Relaxed structures: W2VSnS8

In W2VSnS8, one W atom in 4 (site 1 of 2) was replaced by Cr, Mo or Ta. All runs used one cell of 24 atoms, in which the atoms and the lattice relaxed.

W2VSnS8 (Cm), relaxed in rVV10:
{"group": "Cm", "cell": {"a": 24.88, "b": 3.306, "c": 5.969, "beta": 103.85}, "sites": [["S", "2a", 0.0638, 0.5, 0.2252], ["S", "2a", 0.0639, 0, 0.7305], ["S", "2a", 0.1856, 0, 0.8543], ["S", "2a", 0.187, 0.5, 0.3468], ["S", "2a", 0.3082, 0, 0.6745], ["S", "2a", 0.3095, 0.5, 0.1184], ["S", "2a", 0.4407, 0.5, 0.2502], ["S", "2a", 0.4415, 0, 0.8061], ["Sn", "2a", 0.3747, 0.5, 0.5381], ["V", "2a", 0.1247, 0.5, 0.9522], ["W", "2a", 0.1255, 0, 0.4604], ["W", "2a", 0.3752, 0, 0.0434]]}

Cr substituting for W (site 1 of 2) in W2VSnS8 (Cm), 1 in 4, spin-polarized, relaxed in rVV10 (doubtful):
24
Lattice="0.0005 6.601 -0.0001 1.2417 -3.3003 -5.8543 -11.1375 -1.6513 -5.4271" pbc="T T T"
V -7.183 -3.295 -9.65
V -7.182 -0.006 -9.65
S -8.832 -1.651 -9
S -8.784 1.65 -8.968
S -5.929 -1.651 -8.399
S -5.988 1.65 -8.388
W -7.769 -1.651 -6.762
Cr -7.776 1.649 -6.748
S -9.408 0.016 -6.061
S -9.407 3.283 -6.061
S -3.438 -1.649 -6.029
S -3.436 1.648 -6.032
S -0.287 -1.653 -5.365
S -6.566 0.016 -5.448
S -0.285 1.653 -5.364
S -6.566 3.283 -5.448
Sn -2.108 0.001 -4.509
Sn -2.115 3.3 -4.51
S -4.103 -0.002 -2.771
S -4.107 3.302 -2.769
S -1.003 0 -2.108
S -1.005 3.299 -2.111
W -2.733 1.65 -1.613
W -2.73 4.95 -1.612

Mo substituting for W (site 1 of 2) in W2VSnS8 (Cm), 1 in 4, relaxed in rVV10:
24
Lattice="-0.0002 6.6151 0.0007 1.242 -3.3082 -5.8447 -11.1729 -1.654 -5.4252" pbc="T T T"
V -7.204 -3.309 -9.643
V -7.204 0 -9.643
S -8.84 -1.654 -8.997
S -8.833 1.653 -9.013
S -5.965 -1.654 -8.402
S -5.967 1.653 -8.418
Mo -7.798 1.654 -6.751
W -7.798 -1.654 -6.746
S -3.452 -1.655 -6.026
S -9.469 -0.008 -6.043
S -3.453 1.653 -6.026
S -9.469 3.315 -6.043
S -6.563 -0.008 -5.416
S -6.564 3.315 -5.416
S -0.303 -1.654 -5.348
S -0.303 1.652 -5.347
Sn -2.135 -0.001 -4.504
Sn -2.132 3.306 -4.506
S -4.113 0 -2.757
S -4.113 3.308 -2.76
S -1.014 0 -2.104
S -1.011 3.308 -2.106
W -2.736 1.656 -1.608
W -2.735 4.959 -1.608

Ta substituting for W (site 1 of 2) in W2VSnS8 (Cm), 1 in 4, spin-polarized, relaxed in rVV10:
24
Lattice="0.0014 6.6599 -0.0027 1.2516 -3.3273 -5.8689 -11.1929 -1.6656 -5.4313" pbc="T T T"
V -7.212 -3.325 -9.667
V -7.211 -0.001 -9.668
S -8.857 1.667 -9.058
S -8.857 -1.663 -9.019
S -5.947 1.667 -8.457
S -5.964 -1.663 -8.42
W -7.803 -1.664 -6.779
Ta -7.802 1.665 -6.779
S -9.494 -0.027 -6.057
S -9.493 3.358 -6.059
S -3.445 -1.662 -6.047
S -3.446 1.67 -6.048
S -0.303 -1.66 -5.37
S -6.558 -0.027 -5.422
S -0.303 1.667 -5.372
S -6.558 3.358 -5.424
Sn -2.134 0.004 -4.522
Sn -2.128 3.334 -4.525
S -4.113 -0.002 -2.755
S -4.111 3.328 -2.76
S -1.028 -0.003 -2.105
S -1.024 3.328 -2.107
W -2.742 1.666 -1.606
W -2.743 4.992 -1.608
